Relaxed structures: HfMoFe4

In HfMoFe4, one Hf atom in 4 was replaced by Sc, Ti or Zr. All runs used one cell of 24 atoms, in which the atoms and the lattice relaxed.

HfMoFe4 (F-43m), spin-polarized, relaxed in r2SCAN:
{"group": "F-43m", "cell": {"a": 6.919}, "sites": [["Fe", "16e", 0.1245, 0.1245, 0.3755], ["Hf", "4a", 0, 0, 0], ["Mo", "4d", 0.25, 0.25, 0.75]]}

Sc substituting for Hf in HfMoFe4 (F-43m), 1 in 4, spin-polarized, relaxed in r2SCAN:
{"group": "P-43m", "cell": {"a": 6.914}, "sites": [["Fe", "4e", 0.375, 0.375, 0.375], ["Fe", "12i", 0.1242, 0.1242, 0.3751], ["Hf", "3c", 0, 0.5, 0.5], ["Mo", "4e", 0.2512, 0.2512, 0.7488], ["Sc", "1a", 0, 0, 0]]}

Sc substituting for Hf in HfMoFe4 (F-43m), 1 in 4, spin-polarized, relaxed in PBEsol:
{"group": "P-43m", "cell": {"a": 6.702}, "sites": [["Fe", "4e", 0.3745, 0.3745, 0.3745], ["Fe", "12i", 0.1254, 0.1254, 0.3743], ["Hf", "3c", 0, 0.5, 0.5], ["Mo", "4e", 0.2482, 0.2482, 0.7518], ["Sc", "1a", 0, 0, 0]]}

Ti substituting for Hf in HfMoFe4 (F-43m), 1 in 4, spin-polarized, relaxed in r2SCAN (doubtful):
{"group": "P-43m", "cell": {"a": 6.891}, "sites": [["Fe", "4e", 0.3751, 0.3751, 0.3751], ["Fe", "12i", 0.1234, 0.1234, 0.3736], ["Hf", "3c", 0, 0.5, 0.5], ["Mo", "4e", 0.2464, 0.2464, 0.7536], ["Ti", "1a", 0, 0, 0]]}

Ti substituting for Hf in HfMoFe4 (F-43m), 1 in 4, spin-polarized, relaxed in PBEsol:
{"group": "P-43m", "cell": {"a": 6.671}, "sites": [["Fe", "4e", 0.3747, 0.3747, 0.3747], ["Fe", "12i", 0.124, 0.124, 0.3708], ["Hf", "3c", 0, 0.5, 0.5], ["Mo", "4e", 0.2433, 0.2433, 0.7567], ["Ti", "1a", 0, 0, 0]]}

Zr substituting for Hf in HfMoFe4 (F-43m), 1 in 4, spin-polarized, relaxed in r2SCAN:
{"group": "P-43m", "cell": {"a": 6.927}, "sites": [["Fe", "4e", 0.3758, 0.3758, 0.3758], ["Fe", "12i", 0.1248, 0.1248, 0.3764], ["Hf", "3c", 0, 0.5, 0.5], ["Mo", "4e", 0.251, 0.251, 0.749], ["Zr", "1a", 0, 0, 0]]}

Zr substituting for Hf in HfMoFe4 (F-43m), 1 in 4, spin-polarized, relaxed in PBEsol:
{"group": "P-43m", "cell": {"a": 6.709}, "sites": [["Fe", "4e", 0.3744, 0.3744, 0.3744], ["Fe", "12i", 0.1258, 0.1258, 0.3753], ["Hf", "3c", 0, 0.5, 0.5], ["Mo", "4e", 0.2508, 0.2508, 0.7492], ["Zr", "1a", 0, 0, 0]]}
